Relaxed structures: GaP

Films of GaP with (11-20) faces were cut to different thicknesses. Each has the bulk's composition, and bare surfaces. The in-plane lattice was held at the bulk's, and all atoms relaxed.

The (11-20) surface of GaP (P63mc), 3.9 Å film, relaxed in PBE (VASP):
8
Lattice="6.3941 0 0 0 6.7203 0 0 0 14.9407" pbc="T T F"
P 4.115 1.051 6.326
P 0.918 5.67 6.326
Ga 6.275 0.854 7.158
Ga 3.078 5.866 7.158
Ga 3.078 2.506 7.783
Ga 6.275 4.214 7.783
P 0.918 2.309 8.614
P 4.115 4.411 8.614

The (11-20) surface of GaP (P63mc), 5.8 Å film, relaxed in PBE (VASP):
12
Lattice="6.3941 0 0 0 6.7203 0 0 0 16.8815" pbc="T T F"
P 4.033 1.251 6.313
P 0.836 5.469 6.313
Ga 6.245 0.787 6.848
Ga 3.048 5.933 6.848
P 0.892 2.243 8.441
Ga 3.329 2.167 8.441
P 4.089 4.477 8.441
Ga 0.132 4.553 8.441
Ga 6.245 0.787 10.033
Ga 3.048 5.933 10.033
P 4.033 1.251 10.568
P 0.836 5.469 10.568

The (11-20) surface of GaP (P63mc), 7.8 Å film, relaxed in PBE (VASP):
16
Lattice="6.3941 0 0 0 6.7203 0 0 0 18.8222" pbc="T T F"
P 4.025 1.21 6.317
P 0.828 5.51 6.317
Ga 6.215 0.783 6.947
Ga 3.018 5.937 6.947
Ga 3.278 2.208 8.345
Ga 0.081 4.512 8.345
P 0.869 2.248 8.458
P 4.066 4.472 8.458
P 4.066 1.112 10.364
P 0.869 5.608 10.364
Ga 0.081 1.152 10.477
Ga 3.278 5.569 10.477
Ga 3.018 2.577 11.875
Ga 6.215 4.144 11.875
P 0.828 2.15 12.505
P 4.025 4.571 12.505
